Relaxed structures: CaZnC2O6

In CaZnC2O6, one C atom in 8 was replaced by B, Al or Ga. All runs used one cell of 40 atoms, in which the atoms and the lattice relaxed.

CaZnC2O6 (R-3), relaxed in r2SCAN+D3(BJ):
{"group": "R-3", "cell": {"a": 4.802, "c": 15.914}, "sites": [["C", "6c", 0, 0, 0.2576], ["Ca", "3b", 0, 0, 0.5], ["O", "18f", 0.0279, 0.7475, 0.7438], ["Zn", "3a", 0, 0, 0]]}

B substituting for C in CaZnC2O6 (R-3), 1 in 8, spin-polarized, relaxed in r2SCAN:
{"group": "R3", "cell": {"a": 9.626, "c": 16.065}, "sites": [["B", "3a", 0, 0, 0.7592], ["C", "3a", 0, 0, 0.2411], ["C", "9b", 0.0005, 0.5041, 0.7579], ["C", "9b", 0.0007, 0.5025, 0.2426], ["Ca", "3a", 0, 0, 0.9991], ["Ca", "9b", 0.0015, 0.4988, 0.9995], ["O", "9b", 0.0128, 0.6434, 0.7567], ["O", "9b", 0.0137, 0.1476, 0.757], ["O", "9b", 0.0313, 0.2058, 0.0906], ["O", "9b", 0.0378, 0.8448, 0.5761], ["O", "9b", 0.0421, 0.3461, 0.5778], ["O", "9b", 0.1413, 0.1241, 0.2427], ["O", "9b", 0.1508, 0.6918, 0.578], ["O", "9b", 0.1832, 0.4723, 0.089], ["Zn", "3a", 0, 0, 0.5004], ["Zn", "9b", 0.0017, 0.4968, 0.4987]]}

B substituting for C in CaZnC2O6 (R-3), 1 in 8, spin-polarized, relaxed in PBEsol:
{"group": "R3", "cell": {"a": 9.618, "c": 15.995}, "sites": [["B", "3a", 0, 0, 0.7599], ["C", "3a", 0, 0, 0.2408], ["C", "9b", 0.0003, 0.5031, 0.7578], ["C", "9b", 0.0008, 0.5019, 0.2426], ["Ca", "3a", 0, 0, 0.999], ["Ca", "9b", 0.1658, 0.3351, 0.3334], ["O", "9b", 0.0113, 0.6423, 0.7569], ["O", "9b", 0.0139, 0.1487, 0.7573], ["O", "9b", 0.0307, 0.2047, 0.0904], ["O", "9b", 0.0375, 0.8449, 0.5757], ["O", "9b", 0.0405, 0.3453, 0.578], ["O", "9b", 0.1409, 0.1261, 0.2424], ["O", "9b", 0.1518, 0.6923, 0.5783], ["O", "9b", 0.181, 0.4724, 0.0889], ["Zn", "3a", 0, 0, 0.4997], ["Zn", "9b", 0.0024, 0.4975, 0.4985]]}

B substituting for C in CaZnC2O6 (R-3), 1 in 8, spin-polarized, relaxed in r2SCAN+D3(BJ):
{"group": "R3", "cell": {"a": 9.604, "c": 15.967}, "sites": [["B", "3a", 0, 0, 0.7591], ["C", "3a", 0, 0, 0.2413], ["C", "9b", 0.0006, 0.504, 0.7578], ["C", "9b", 0.0006, 0.5025, 0.2427], ["Ca", "3a", 0, 0, 0.9991], ["Ca", "9b", 0.0015, 0.4988, 0.9995], ["O", "9b", 0.0129, 0.6436, 0.7566], ["O", "9b", 0.0136, 0.1478, 0.7569], ["O", "9b", 0.031, 0.2056, 0.0906], ["O", "9b", 0.0376, 0.8449, 0.5761], ["O", "9b", 0.0421, 0.3463, 0.578], ["O", "9b", 0.1416, 0.1242, 0.2429], ["O", "9b", 0.1506, 0.6915, 0.5781], ["O", "9b", 0.1832, 0.4725, 0.0889], ["Zn", "3a", 0, 0, 0.5003], ["Zn", "9b", 0.0016, 0.4968, 0.4987]]}

Al substituting for C in CaZnC2O6 (R-3), 1 in 8, spin-polarized, relaxed in r2SCAN:
{"group": "R3", "cell": {"a": 9.666, "c": 16.033}, "sites": [["Al", "3a", 0, 0, 0.8095], ["C", "3a", 0, 0, 0.2433], ["C", "9b", 0.1541, 0.3428, 0.5711], ["C", "9b", 0.1631, 0.3386, 0.0899], ["Ca", "3a", 0, 0, 0.0064], ["Ca", "9b", 0.1851, 0.8103, 0.3412], ["O", "9b", 0.0006, 0.626, 0.7561], ["O", "9b", 0.0262, 0.3491, 0.5787], ["O", "9b", 0.0299, 0.2051, 0.0874], ["O", "9b", 0.0572, 0.1795, 0.7559], ["O", "9b", 0.058, 0.8488, 0.5735], ["O", "9b", 0.1345, 0.1327, 0.2434], ["O", "9b", 0.1654, 0.4722, 0.0907], ["O", "9b", 0.1861, 0.7088, 0.564], ["Zn", "3a", 0, 0, 0.4907], ["Zn", "9b", 0.1724, 0.8184, 0.8315]]}

Al substituting for C in CaZnC2O6 (R-3), 1 in 8, spin-polarized, relaxed in PBEsol:
{"group": "R3", "cell": {"a": 9.663, "c": 15.993}, "sites": [["Al", "3a", 0, 0, 0.8101], ["C", "3a", 0, 0, 0.2421], ["C", "9b", 0.1528, 0.3421, 0.5713], ["C", "9b", 0.1633, 0.3395, 0.0898], ["Ca", "3a", 0, 0, 0.0064], ["Ca", "9b", 0.1866, 0.8082, 0.3422], ["O", "9b", 0.0239, 0.3474, 0.5787], ["O", "9b", 0.0304, 0.2051, 0.0867], ["O", "9b", 0.0419, 0.7066, 0.0902], ["O", "9b", 0.0577, 0.8494, 0.5739], ["O", "9b", 0.0594, 0.1804, 0.7555], ["O", "9b", 0.1346, 0.1332, 0.2423], ["O", "9b", 0.1639, 0.4729, 0.0906], ["O", "9b", 0.1872, 0.71, 0.5644], ["Zn", "3a", 0, 0, 0.4902], ["Zn", "9b", 0.1728, 0.8188, 0.8314]]}

Al substituting for C in CaZnC2O6 (R-3), 1 in 8, spin-polarized, relaxed in r2SCAN+D3(BJ):
{"group": "R3", "cell": {"a": 9.64, "c": 15.936}, "sites": [["Al", "3a", 0, 0, 0.8098], ["C", "3a", 0, 0, 0.2446], ["C", "9b", 0.1536, 0.3429, 0.5709], ["C", "9b", 0.1618, 0.3384, 0.0898], ["Ca", "3a", 0, 0, 0.0066], ["Ca", "9b", 0.1853, 0.8089, 0.3409], ["O", "9b", 0.0005, 0.6249, 0.7557], ["O", "9b", 0.0261, 0.3501, 0.579], ["O", "9b", 0.0285, 0.2045, 0.0879], ["O", "9b", 0.0586, 0.8498, 0.5728], ["O", "9b", 0.059, 0.1798, 0.7553], ["O", "9b", 0.1341, 0.1338, 0.2445], ["O", "9b", 0.1636, 0.4721, 0.0903], ["O", "9b", 0.1859, 0.7086, 0.564], ["Zn", "3a", 0, 0, 0.4899], ["Zn", "9b", 0.1709, 0.8167, 0.8318]]}

Ga substituting for C in CaZnC2O6 (R-3), 1 in 8, spin-polarized, relaxed in r2SCAN:
{"group": "R3", "cell": {"a": 9.706, "c": 16.046}, "sites": [["C", "3a", 0, 0, 0.2438], ["C", "9b", 0.157, 0.3388, 0.572], ["C", "9b", 0.1665, 0.3379, 0.0903], ["Ca", "3a", 0, 0, 0.0042], ["Ca", "9b", 0.1807, 0.8167, 0.3382], ["Ga", "3a", 0, 0, 0.8036], ["O", "9b", 0.0013, 0.6296, 0.757], ["O", "9b", 0.031, 0.3487, 0.5785], ["O", "9b", 0.0338, 0.2047, 0.0889], ["O", "9b", 0.0523, 0.1871, 0.7538], ["O", "9b", 0.0537, 0.8503, 0.5731], ["O", "9b", 0.1348, 0.1308, 0.244], ["O", "9b", 0.1694, 0.4713, 0.0896], ["O", "9b", 0.1743, 0.7046, 0.5678], ["Zn", "3a", 0, 0, 0.4925], ["Zn", "9b", 0.1757, 0.8214, 0.8321]]}

Ga substituting for C in CaZnC2O6 (R-3), 1 in 8, spin-polarized, relaxed in PBEsol:
{"group": "R3", "cell": {"a": 9.704, "c": 15.985}, "sites": [["C", "3a", 0, 0, 0.243], ["C", "9b", 0.1563, 0.3382, 0.5722], ["C", "9b", 0.1666, 0.3386, 0.0903], ["Ca", "3a", 0, 0, 0.004], ["Ca", "9b", 0.1819, 0.8157, 0.3388], ["Ga", "3a", 0, 0, 0.8036], ["O", "9b", 0.0294, 0.3472, 0.5784], ["O", "9b", 0.0343, 0.2044, 0.0882], ["O", "9b", 0.038, 0.7037, 0.091], ["O", "9b", 0.0529, 0.8503, 0.5734], ["O", "9b", 0.0536, 0.1881, 0.7534], ["O", "9b", 0.1349, 0.1316, 0.2433], ["O", "9b", 0.1682, 0.4719, 0.0896], ["O", "9b", 0.1748, 0.7051, 0.5683], ["Zn", "3a", 0, 0, 0.4924], ["Zn", "9b", 0.1756, 0.8214, 0.8321]]}
